Relaxed structures: NbPt2

In NbPt2, every Pt atom was replaced by Cu or Ag. Each began in the structure of NbPt2, and the atoms and the lattice relaxed within its symmetry.

NbPt2 (Immm), relaxed in vdW-DF2 (VASP):
{"group": "Immm", "cell": {"a": 2.921, "b": 4.076, "c": 8.819}, "sites": [["Nb", "2a", 0, 0, 0], ["Pt", "4i", 0, 0, 0.3371]]}

NbPt2 (Immm), relaxed in HISS (our DFT code):
{"group": "Immm", "cell": {"a": 2.771, "b": 3.967, "c": 8.469}, "sites": [["Nb", "2a", 0, 0, 0], ["Pt", "4i", 0, 0, 0.3355]]}

NbCu2 (Immm), relaxed in HISS (our DFT code):
{"group": "Immm", "cell": {"a": 2.581, "b": 4.048, "c": 7.89}, "sites": [["Cu", "4i", 0, 0, 0.3307], ["Nb", "2a", 0, 0, 0]]}

NbCu2 (Immm), relaxed in HSE06 (our DFT code):
{"group": "Immm", "cell": {"a": 2.592, "b": 4.047, "c": 7.917}, "sites": [["Cu", "4i", 0, 0, 0.3309], ["Nb", "2a", 0, 0, 0]]}

NbAg2 (Immm), relaxed in vdW-DF2 (VASP):
{"group": "Immm", "cell": {"a": 2.847, "b": 4.535, "c": 8.915}, "sites": [["Ag", "4i", 0, 0, 0.3345], ["Nb", "2a", 0, 0, 0]]}

NbAg2 (Immm), relaxed in HISS (our DFT code):
{"group": "Immm", "cell": {"a": 2.715, "b": 4.43, "c": 8.548}, "sites": [["Ag", "4i", 0, 0, 0.3335], ["Nb", "2a", 0, 0, 0]]}

NbAg2 (Immm), relaxed in HSE06 (our DFT code):
{"group": "Immm", "cell": {"a": 2.725, "b": 4.417, "c": 8.563}, "sites": [["Ag", "4i", 0, 0, 0.3337], ["Nb", "2a", 0, 0, 0]]}

NbAg2 (Immm), relaxed in WC (SIESTA):
{"group": "Immm", "cell": {"a": 2.756, "b": 4.329, "c": 8.5}, "sites": [["Ag", "4i", 0, 0, 0.3336], ["Nb", "2a", 0, 0, 0]]}

NbAg2 (Immm), held on the lattice of NbPt2, relaxed in r2SCAN (our DFT code):
{"group": "Immm", "cell": {"a": 2.807, "b": 3.971, "c": 8.519}, "sites": [["Ag", "4i", 0, 0, 0.3313], ["Nb", "2a", 0, 0, 0]]}

NbAg2 (Immm), held on the lattice of NbPt2, relaxed in PBEsol (our DFT code):
{"group": "Immm", "cell": {"a": 2.788, "b": 3.954, "c": 8.456}, "sites": [["Ag", "4i", 0, 0, 0.3316], ["Nb", "2a", 0, 0, 0]]}

NbAg2 (Immm), held on the lattice of NbPt2, relaxed in HISS (our DFT code):
{"group": "Immm", "cell": {"a": 2.771, "b": 3.966, "c": 8.47}, "sites": [["Ag", "4i", 0, 0, 0.3313], ["Nb", "2a", 0, 0, 0]]}

NbAg2 (Immm), held on the lattice of NbPt2, relaxed in HSE06 (our DFT code):
{"group": "Immm", "cell": {"a": 2.785, "b": 3.969, "c": 8.486}, "sites": [["Ag", "4i", 0, 0, 0.3315], ["Nb", "2a", 0, 0, 0]]}

NbAg2 (Immm), held on the lattice of NbPt2, relaxed in WC (SIESTA):
{"group": "Immm", "cell": {"a": 2.8, "b": 3.962, "c": 8.477}, "sites": [["Ag", "4i", 0, 0, 0.3318], ["Nb", "2a", 0, 0, 0]]}
